Relaxed structures: BaCaZnBi2

Films of BaCaZnBi2 with (100) faces were cut to different thicknesses. Each has the bulk's composition, and bare surfaces. Indices refer to the conventional cell of the ordered crystal (Cmc21). The in-plane lattice was held at the bulk's, and all atoms relaxed.

The (100) surface of BaCaZnBi2 (Cmc21), 4.8 Å film, relaxed in HSE06:
20
Lattice="7.5232 0 0 0 18.6289 0 0 0 15.3793" pbc="T T F"
Ca 1.378 8.249 5.511
Ca 5.14 10.38 5.511
Bi 7.375 5.574 5.752
Bi 3.614 13.055 5.752
Ba 3.871 5.051 6.4
Ba 0.11 13.578 6.4
Zn 6.308 7.746 6.987
Zn 2.547 10.883 6.987
Bi 3.712 8.327 7.47
Bi 7.474 10.302 7.47
Bi 7.474 0.987 7.91
Bi 3.712 17.642 7.91
Zn 2.547 1.569 8.392
Zn 6.308 17.06 8.392
Ba 0.11 4.263 8.979
Ba 3.871 14.366 8.979
Bi 3.614 3.74 9.628
Bi 7.375 14.889 9.628
Ca 5.14 1.065 9.869
Ca 1.378 17.564 9.869

The (100) surface of BaCaZnBi2 (Cmc21), 4.8 Å film, relaxed in PBEsol:
20
Lattice="7.3617 0 0 0 18.2694 0 0 0 15.3793" pbc="T T F"
Bi 7.221 5.581 5.783
Ca 1.371 8.248 5.765
Ca 5.052 10.022 5.765
Bi 3.54 12.689 5.783
Ba 3.774 5.011 6.456
Ba 0.093 13.259 6.456
Zn 6.192 7.592 7.245
Zn 2.512 10.678 7.245
Bi 7.282 0.998 7.53
Bi 3.601 17.271 7.53
Bi 3.601 8.136 7.849
Bi 7.282 10.133 7.849
Zn 2.512 1.543 8.134
Zn 6.192 16.726 8.134
Ba 0.093 4.124 8.923
Ba 3.774 14.145 8.923
Ca 5.052 0.887 9.615
Bi 3.54 3.554 9.596
Bi 7.221 14.715 9.596
Ca 1.371 17.383 9.615

The (100) surface of BaCaZnBi2 (Cmc21), 4.8 Å film, relaxed in r2SCAN:
20
Lattice="7.5204 0 0 0 18.6014 0 0 0 15.3793" pbc="T T F"
Ca 1.38 8.249 5.532
Ca 5.14 10.353 5.532
Bi 7.371 5.581 5.754
Bi 3.611 13.021 5.754
Ba 3.866 5.026 6.391
Ba 0.106 13.575 6.391
Zn 6.302 7.751 6.96
Zn 2.542 10.851 6.96
Bi 3.718 8.308 7.482
Bi 7.478 10.293 7.482
Bi 7.478 0.992 7.897
Bi 3.718 17.609 7.897
Zn 2.542 1.55 8.419
Zn 6.302 17.052 8.419
Ba 0.106 4.275 8.988
Ba 3.866 14.327 8.988
Bi 3.611 3.72 9.625
Bi 7.371 14.881 9.625
Ca 5.14 1.052 9.847
Ca 1.38 17.549 9.847

The (100) surface of BaCaZnBi2 (Cmc21), 7.1 Å film, relaxed in HSE06:
30
Lattice="7.5232 0 0 0 18.6289 0 0 0 17.7586" pbc="T T F"
Bi 7.12 6.717 6.234
Bi 3.358 11.912 6.234
Bi 7.461 1.178 6.32
Bi 3.699 17.451 6.32
Ba 3.781 5.365 6.39
Ba 0.02 13.264 6.39
Zn 2.637 1.276 6.767
Zn 6.398 17.353 6.767
Ca 1.557 9.152 6.872
Ca 5.319 9.477 6.872
Ca 5.237 0.495 8.879
Bi 3.563 3.099 8.879
Ba 0.06 3.678 8.879
Zn 6.607 7.218 8.879
Bi 3.597 7.744 8.879
Bi 7.359 10.885 8.879
Zn 2.846 11.411 8.879
Ba 3.821 14.951 8.879
Bi 7.325 15.53 8.879
Ca 1.476 18.134 8.879
Ca 1.557 9.152 10.886
Ca 5.319 9.477 10.886
Zn 2.637 1.276 10.992
Zn 6.398 17.353 10.992
Bi 7.461 1.178 11.439
Ba 3.781 5.365 11.369
Ba 0.02 13.264 11.369
Bi 3.699 17.451 11.439
Bi 7.12 6.717 11.524
Bi 3.358 11.912 11.524

The (100) surface of BaCaZnBi2 (Cmc21), 7.1 Å film, relaxed in PBEsol:
30
Lattice="7.3617 0 0 0 18.2694 0 0 0 17.7586" pbc="T T F"
Bi 7.189 1.148 6.324
Bi 7.067 6.531 6.281
Bi 3.386 11.739 6.281
Bi 3.509 17.121 6.324
Ba 3.634 5.271 6.38
Ba 7.315 12.998 6.38
Zn 2.516 1.317 6.805
Ca 1.617 8.997 6.799
Ca 5.298 9.273 6.799
Zn 6.197 16.952 6.805
Ca 5.054 0.448 8.879
Bi 3.422 3.06 8.879
Ba 7.32 3.692 8.879
Zn 6.698 7.345 8.879
Bi 3.617 7.668 8.879
Bi 7.298 10.601 8.879
Zn 3.018 10.924 8.879
Ba 3.639 14.578 8.879
Bi 7.103 15.209 8.879
Ca 1.373 17.822 8.879
Zn 2.516 1.317 10.954
Ca 1.617 8.997 10.959
Ca 5.298 9.273 10.959
Zn 6.197 16.952 10.954
Bi 7.189 1.148 11.435
Ba 3.634 5.271 11.378
Ba 7.315 12.998 11.378
Bi 3.509 17.121 11.435
Bi 7.067 6.531 11.477
Bi 3.386 11.739 11.477

The (100) surface of BaCaZnBi2 (Cmc21), 7.1 Å film, relaxed in r2SCAN:
30
Lattice="7.5204 0 0 0 18.6014 0 0 0 17.7586" pbc="T T F"
Bi 7.472 1.161 6.324
Bi 7.125 6.7 6.256
Bi 3.365 11.902 6.256
Bi 3.712 17.441 6.324
Ba 3.763 5.33 6.364
Ba 0.003 13.271 6.364
Zn 2.635 1.271 6.807
Zn 6.396 17.33 6.807
Ca 1.564 9.14 6.89
Ca 5.324 9.462 6.89
Ca 5.24 0.499 8.879
Bi 3.562 3.087 8.879
Ba 0.057 3.694 8.879
Zn 6.568 7.204 8.879
Bi 3.604 7.718 8.879
Bi 7.365 10.883 8.879
Zn 2.808 11.397 8.879
Ba 3.817 14.907 8.879
Bi 7.322 15.514 8.879
Ca 1.48 18.102 8.879
Ca 1.564 9.14 10.868
Ca 5.324 9.462 10.868
Zn 2.635 1.271 10.952
Zn 6.396 17.33 10.952
Bi 7.472 1.161 11.435
Ba 3.763 5.33 11.394
Ba 0.003 13.271 11.394
Bi 3.712 17.441 11.435
Bi 7.125 6.7 11.502
Bi 3.365 11.902 11.502

The (100) surface of BaCaZnBi2 (Cmc21), 9.5 Å film, relaxed in HSE06:
40
Lattice="7.5232 0 0 0 18.6289 0 0 0 20.1379" pbc="T T F"
Bi 7.13 6.714 6.292
Bi 3.369 11.915 6.292
Bi 7.426 1.105 6.376
Bi 3.665 17.524 6.376
Ba 3.75 5.544 6.548
Ba 7.511 13.085 6.548
Zn 2.605 1.354 6.834
Ca 1.593 9.123 6.831
Ca 5.355 9.506 6.831
Zn 6.367 17.275 6.834
Ba 0.01 3.815 8.585
Ba 3.772 14.814 8.585
Ca 5.228 0.476 8.882
Bi 3.551 3.137 8.87
Zn 6.581 7.541 8.922
Zn 2.819 11.088 8.922
Bi 7.313 15.492 8.87
Ca 1.467 18.153 8.882
Bi 3.654 8.037 8.974
Bi 7.416 10.592 8.974
Bi 7.416 1.278 11.164
Zn 2.819 1.773 11.216
Zn 6.581 16.855 11.216
Bi 3.654 17.351 11.164
Bi 7.313 6.178 11.268
Ca 1.467 8.838 11.256
Ca 5.228 9.791 11.256
Bi 3.551 12.451 11.268
Ba 3.772 5.499 11.553
Ba 0.01 13.13 11.553
Ca 5.355 0.192 13.307
Zn 6.367 7.961 13.304
Zn 2.605 10.668 13.304
Ca 1.593 18.437 13.307
Ba 7.511 3.771 13.59
Ba 3.75 14.858 13.59
Bi 3.369 2.601 13.846
Bi 3.665 8.209 13.762
Bi 7.426 10.42 13.762
Bi 7.13 16.028 13.846

The (100) surface of BaCaZnBi2 (Cmc21), 9.5 Å film, relaxed in PBEsol:
40
Lattice="7.3617 0 0 0 18.2694 0 0 0 20.1379" pbc="T T F"
Bi 6.992 6.546 6.306
Bi 3.311 11.723 6.306
Bi 7.248 1.06 6.382
Bi 3.567 17.209 6.382
Ba 3.609 5.385 6.55
Ba 7.29 12.884 6.55
Ca 1.565 8.966 6.804
Ca 5.245 9.304 6.804
Zn 2.56 1.391 6.904
Zn 6.241 16.878 6.904
Ba 7.355 3.748 8.578
Ba 3.674 14.521 8.578
Ca 5.126 0.423 8.908
Bi 3.496 3.081 8.941
Zn 6.48 7.469 8.898
Zn 2.8 10.8 8.898
Bi 7.177 15.188 8.941
Ca 1.445 17.846 8.908
Bi 3.57 7.86 8.962
Bi 7.251 10.41 8.962
Bi 7.251 1.275 11.176
Zn 2.8 1.666 11.24
Bi 7.177 6.054 11.197
Ca 1.445 8.711 11.229
Ca 5.126 9.558 11.229
Bi 3.496 12.216 11.197
Zn 6.48 16.604 11.24
Bi 3.57 16.994 11.176
Ba 3.674 5.386 11.56
Ba 7.355 12.883 11.56
Zn 6.241 7.744 13.234
Zn 2.56 10.526 13.234
Ca 5.245 0.169 13.334
Ca 1.565 18.101 13.334
Ba 7.29 3.749 13.588
Ba 3.609 14.52 13.588
Bi 3.311 2.588 13.832
Bi 3.567 8.074 13.756
Bi 7.248 10.195 13.756
Bi 6.992 15.681 13.832

The (100) surface of BaCaZnBi2 (Cmc21), 9.5 Å film, relaxed in r2SCAN:
40
Lattice="7.5204 0 0 0 18.6014 0 0 0 20.1379" pbc="T T F"
Bi 7.133 6.703 6.299
Bi 3.372 11.899 6.299
Bi 7.431 1.082 6.385
Bi 3.671 17.519 6.385
Ba 3.736 5.503 6.53
Ba 7.496 13.098 6.53
Ca 1.599 9.11 6.835
Ca 5.359 9.492 6.835
Zn 2.595 1.348 6.888
Zn 6.356 17.253 6.888
Ba 0.007 3.815 8.576
Ba 3.767 14.787 8.576
Ca 5.228 0.472 8.903
Bi 3.548 3.119 8.896
Zn 6.578 7.559 8.912
Zn 2.817 11.043 8.912
Bi 7.308 15.482 8.896
Ca 1.468 18.129 8.903
Bi 3.66 8.018 8.965
Bi 7.42 10.583 8.965
Bi 7.42 1.282 11.173
Zn 2.817 1.742 11.226
Bi 7.308 6.182 11.242
Ca 1.468 8.828 11.235
Ca 5.228 9.773 11.235
Bi 3.548 12.42 11.242
Zn 6.578 16.859 11.226
Bi 3.66 17.319 11.173
Ba 3.767 5.486 11.562
Ba 0.007 13.116 11.562
Ca 5.359 0.191 13.303
Zn 6.356 7.952 13.25
Zn 2.595 10.649 13.25
Ca 1.599 18.41 13.303
Ba 7.496 3.798 13.608
Ba 3.736 14.804 13.608
Bi 3.372 2.598 13.838
Bi 3.671 8.218 13.753
Bi 7.431 10.383 13.753
Bi 7.133 16.003 13.838
